Relaxed structures: Sc5Ga3N8

In Sc5Ga3N8, one Ga atom in 6 (site 2 of 2) was replaced by In or Sn. All runs used one cell of 32 atoms, in which the atoms and the lattice relaxed.

Sc5Ga3N8 (P2/m), relaxed in r2SCAN+SOC:
{"group": "P2/m", "cell": {"a": 5.354, "b": 6.251, "c": 5.416, "beta": 109.78}, "sites": [["Ga", "1e", 0.5, 0.5, 0], ["Ga", "2l", 0.5, 0.2517, 0.5], ["N", "2m", 0.2549, 0, 0.2553], ["N", "2n", 0.2653, 0.5, 0.2537], ["N", "4o", 0.2525, 0.253, 0.7506], ["Sc", "1c", 0, 0, 0.5], ["Sc", "1d", 0.5, 0, 0], ["Sc", "1f", 0, 0.5, 0.5], ["Sc", "2i", 0, 0.2517, 0]]}

In substituting for Ga (site 2 of 2) in Sc5Ga3N8 (P2/m), 1 in 6, relaxed in r2SCAN:
{"group": "P2/m", "cell": {"a": 6.229, "b": 6.282, "c": 8.896, "beta": 90.64}, "sites": [["Ga", "1h", 0.5, 0.5, 0.5], ["Ga", "4o", 0.2521, 0.2495, 0.7449], ["In", "1b", 0, 0.5, 0], ["N", "2m", 0.0058, 0, 0.749], ["N", "2m", 0.4939, 0, 0.7478], ["N", "2n", 0.0098, 0.5, 0.7454], ["N", "2n", 0.49, 0.5, 0.7437], ["N", "4o", 0.2525, 0.2519, 0.5007], ["N", "4o", 0.2558, 0.2457, 0.0012], ["Sc", "1a", 0, 0, 0], ["Sc", "1c", 0, 0, 0.5], ["Sc", "1d", 0.5, 0, 0], ["Sc", "1e", 0.5, 0.5, 0], ["Sc", "1f", 0, 0.5, 0.5], ["Sc", "1g", 0.5, 0, 0.5], ["Sc", "4o", 0.2516, 0.2504, 0.2518]]}

In substituting for Ga (site 2 of 2) in Sc5Ga3N8 (P2/m), 1 in 6, relaxed in PBEsol:
{"group": "P2/m", "cell": {"a": 6.198, "b": 6.259, "c": 8.858, "beta": 90.72}, "sites": [["Ga", "1h", 0.5, 0.5, 0.5], ["Ga", "4o", 0.2522, 0.2489, 0.7453], ["In", "1b", 0, 0.5, 0], ["N", "2m", 0.0048, 0, 0.7494], ["N", "2m", 0.4951, 0, 0.7478], ["N", "2n", 0.0092, 0.5, 0.7449], ["N", "2n", 0.4907, 0.5, 0.7443], ["N", "4o", 0.2518, 0.2512, 0.5], ["N", "4o", 0.2564, 0.2449, 0.0016], ["Sc", "1a", 0, 0, 0], ["Sc", "1c", 0, 0, 0.5], ["Sc", "1d", 0.5, 0, 0], ["Sc", "1e", 0.5, 0.5, 0], ["Sc", "1f", 0, 0.5, 0.5], ["Sc", "1g", 0.5, 0, 0.5], ["Sc", "4o", 0.2515, 0.2502, 0.2517]]}

In substituting for Ga (site 2 of 2) in Sc5Ga3N8 (P2/m), 1 in 6, relaxed in r2SCAN+SOC:
{"group": "P2/m", "cell": {"a": 6.229, "b": 6.282, "c": 8.896, "beta": 90.64}, "sites": [["Ga", "1h", 0.5, 0.5, 0.5], ["Ga", "4o", 0.2522, 0.2495, 0.7449], ["In", "1b", 0, 0.5, 0], ["N", "2m", 0.0058, 0, 0.749], ["N", "2m", 0.494, 0, 0.7478], ["N", "2n", 0.0098, 0.5, 0.7454], ["N", "2n", 0.49, 0.5, 0.7436], ["N", "4o", 0.2525, 0.2519, 0.5007], ["N", "4o", 0.2558, 0.2457, 0.0012], ["Sc", "1a", 0, 0, 0], ["Sc", "1c", 0, 0, 0.5], ["Sc", "1d", 0.5, 0, 0], ["Sc", "1e", 0.5, 0.5, 0], ["Sc", "1f", 0, 0.5, 0.5], ["Sc", "1g", 0.5, 0, 0.5], ["Sc", "4o", 0.2516, 0.2504, 0.2518]]}

In substituting for Ga (site 2 of 2) in Sc5Ga3N8 (P2/m), 1 in 6, relaxed in HSE06:
{"group": "P2/m", "cell": {"a": 6.214, "b": 6.265, "c": 8.875, "beta": 90.62}, "sites": [["Ga", "1h", 0.5, 0.5, 0.5], ["Ga", "4o", 0.2521, 0.2495, 0.7452], ["In", "1b", 0, 0.5, 0], ["N", "2m", 0.0057, 0, 0.749], ["N", "2m", 0.4941, 0, 0.7478], ["N", "2n", 0.0094, 0.5, 0.7453], ["N", "2n", 0.4904, 0.5, 0.744], ["N", "4o", 0.2525, 0.2519, 0.5006], ["N", "4o", 0.2557, 0.2458, 0.001], ["Sc", "1a", 0, 0, 0], ["Sc", "1c", 0, 0, 0.5], ["Sc", "1d", 0.5, 0, 0], ["Sc", "1e", 0.5, 0.5, 0], ["Sc", "1f", 0, 0.5, 0.5], ["Sc", "1g", 0.5, 0, 0.5], ["Sc", "4o", 0.2516, 0.2506, 0.2519]]}

Sn substituting for Ga (site 2 of 2) in Sc5Ga3N8 (P2/m), 1 in 6, relaxed in r2SCAN:
{"group": "P2/m", "cell": {"a": 6.223, "b": 6.267, "c": 8.879, "beta": 90.41}, "sites": [["Ga", "1h", 0.5, 0.5, 0.5], ["Ga", "4o", 0.2524, 0.2485, 0.7425], ["N", "2m", 0.0074, 0, 0.7489], ["N", "2m", 0.4921, 0, 0.7497], ["N", "2n", 0.0095, 0.5, 0.7527], ["N", "2n", 0.4878, 0.5, 0.7428], ["N", "4o", 0.2501, 0.2517, 0.0005], ["N", "4o", 0.2526, 0.2537, 0.5019], ["Sc", "1a", 0, 0, 0], ["Sc", "1c", 0, 0, 0.5], ["Sc", "1d", 0.5, 0, 0], ["Sc", "1e", 0.5, 0.5, 0], ["Sc", "1f", 0, 0.5, 0.5], ["Sc", "1g", 0.5, 0, 0.5], ["Sc", "4o", 0.2536, 0.249, 0.2541], ["Sn", "1b", 0, 0.5, 0]]}

Sn substituting for Ga (site 2 of 2) in Sc5Ga3N8 (P2/m), 1 in 6, relaxed in PBEsol:
{"group": "P2/m", "cell": {"a": 6.194, "b": 6.244, "c": 8.841, "beta": 90.47}, "sites": [["Ga", "1h", 0.5, 0.5, 0.5], ["Ga", "4o", 0.2524, 0.248, 0.7428], ["N", "2m", 0.0063, 0, 0.7491], ["N", "2m", 0.4934, 0, 0.7496], ["N", "2n", 0.0087, 0.5, 0.752], ["N", "2n", 0.4885, 0.5, 0.7434], ["N", "4o", 0.2511, 0.2506, 0.0009], ["N", "4o", 0.252, 0.253, 0.5012], ["Sc", "1a", 0, 0, 0], ["Sc", "1c", 0, 0, 0.5], ["Sc", "1d", 0.5, 0, 0], ["Sc", "1e", 0.5, 0.5, 0], ["Sc", "1f", 0, 0.5, 0.5], ["Sc", "1g", 0.5, 0, 0.5], ["Sc", "4o", 0.2537, 0.2488, 0.2541], ["Sn", "1b", 0, 0.5, 0]]}

Sn substituting for Ga (site 2 of 2) in Sc5Ga3N8 (P2/m), 1 in 6, relaxed in r2SCAN+SOC:
{"group": "P2/m", "cell": {"a": 6.223, "b": 6.267, "c": 8.879, "beta": 90.41}, "sites": [["Ga", "1h", 0.5, 0.5, 0.5], ["Ga", "4o", 0.2524, 0.2485, 0.7425], ["N", "2m", 0.0074, 0, 0.7489], ["N", "2m", 0.4922, 0, 0.7497], ["N", "2n", 0.0094, 0.5, 0.7528], ["N", "2n", 0.4879, 0.5, 0.7428], ["N", "4o", 0.2501, 0.2517, 0.0005], ["N", "4o", 0.2526, 0.2537, 0.5019], ["Sc", "1a", 0, 0, 0], ["Sc", "1c", 0, 0, 0.5], ["Sc", "1d", 0.5, 0, 0], ["Sc", "1e", 0.5, 0.5, 0], ["Sc", "1f", 0, 0.5, 0.5], ["Sc", "1g", 0.5, 0, 0.5], ["Sc", "4o", 0.2536, 0.249, 0.2541], ["Sn", "1b", 0, 0.5, 0]]}
